Relaxed structures: MoRu5

In MoRu5, every Mo atom was replaced by Rh or Ir. Each began in the structure of MoRu5, and the atoms and the lattice relaxed within its symmetry.

MoRu5 (P-6m2), relaxed in PBEsol (our DFT code):
{"group": "P-6m2", "cell": {"a": 2.708, "c": 12.901}, "sites": [["Mo", "1a", 0, 0, 0], ["Ru", "1d", "1/3", "2/3", 0.5], ["Ru", "2g", 0, 0, 0.3368], ["Ru", "2h", "1/3", "2/3", 0.1714]]}

MoRu5 (P-6m2), relaxed in PBE (GPAW):
{"group": "P-6m2", "cell": {"a": 2.736, "c": 13.028}, "sites": [["Mo", "1a", 0, 0, 0], ["Ru", "1d", "1/3", "2/3", 0.5], ["Ru", "2g", 0, 0, 0.3367], ["Ru", "2h", "1/3", "2/3", 0.1712]]}

IrRu5 (P-6m2), relaxed in PBE (GPAW):
{"group": "P-6m2", "cell": {"a": 2.725, "c": 12.93}, "sites": [["Ir", "1a", 0, 0, 0], ["Ru", "1d", "1/3", "2/3", 0.5], ["Ru", "2g", 0, 0, 0.334], ["Ru", "2h", "1/3", "2/3", 0.1702]]}

IrRu5 (P-6m2), relaxed in LDA (SIESTA):
{"group": "P-6m2", "cell": {"a": 2.686, "c": 12.739}, "sites": [["Ir", "1a", 0, 0, 0], ["Ru", "1d", "1/3", "2/3", 0.5], ["Ru", "2g", 0, 0, 0.3339], ["Ru", "2h", "1/3", "2/3", 0.1698]]}
